Ta5Nb6Pd (Immm)

The starting structure is a calculated one from the Alexandria database (agm006110872).

Method
Structure relaxed by r2SCAN in our DFT code. Also run on that structure: the hybrid HSE06 (our DFT code). Relaxed separately: PBEsol (our DFT code) and the machine-learned potential MACE-MPA-0.

Computing times, on virtual CPUs of a shared AMD EPYC server
Method | k-points | One run
r2SCAN (our DFT code) | 8×8×8 | 1.7 min on 2 CPUs
r2SCAN (VASP) | 8×8×8 | not given
PBEsol (our DFT code) | 8×8×8 | 67 s on 2 CPUs
r2SCAN (our DFT code, second run) | 8×8×8 | 75 s on 2 CPUs
HSE06 (our DFT code) | 8×8×8 | 1.8 min on 16 CPUs
MACE-MPA-0 | n/a | under 1 s on 1 CPU
One run is the wall time to compute the 12-atom cell from scratch, at fixed geometry with those k-points, plus any analysis of its bands, orbitals and charges, which differs between methods.

HSE06 tends to make a metal's bands too wide and its moments too large, so a GGA is often nearer to measurement. The density of states is a broadened average over interpolated bands, and can be 20% or more from the value at the Fermi level itself.

Structure
The crystal is orthorhombic (Immm). Its primitive cell in POSCAR format:
Ta5Nb6Pd
1.0
4.7129 0 0
0 6.5578 0
2.3564 -3.2789 6.8866
Nb Pd Ta
6 1 5
Direct
0.5 0.7512 0
0.5 0.2488 0
0.8329 0.4153 0.3342
0.1671 0.5847 0.6658
0.8329 0.9189 0.3342
0.1671 0.0811 0.6658
0 0.5 0
0 0 0
0.668 0.332 0.664
0.332 0.668 0.336
0.3347 0.1653 0.3306
0.6653 0.8347 0.6694

Stability
At 0 K, PBEsol finds no imaginary vibration at the zone centre.

Properties
Property | Method and value
Formation energy (eV/atom) | r2SCAN gives −0.047, PBEsol gives −0.056, MACE-MPA-0 gives −0.058
Volume per atom (Å³) | r2SCAN gives 17.74, PBEsol gives 17.31, MACE-MPA-0 gives 18.00
Bulk modulus (GPa) | PBEsol gives 196, MACE-MPA-0 gives 194
Density of states within 0.4 eV of E_F (states/eV per atom) | r2SCAN gives 0.98, HSE06 gives 0.80, PBEsol gives 1.01
Shear modulus (GPa) | PBEsol gives 47, MACE-MPA-0 gives 47
Debye temperature from elasticity (K) | PBEsol gives 252, MACE-MPA-0 gives 253
Highest phonon at Γ (cm⁻¹) | PBEsol gives 214, MACE-MPA-0 gives 189

It has no band gap in r2SCAN, and the states at the Fermi level are mainly Nb d and Ta d. It has none in HSE06 either.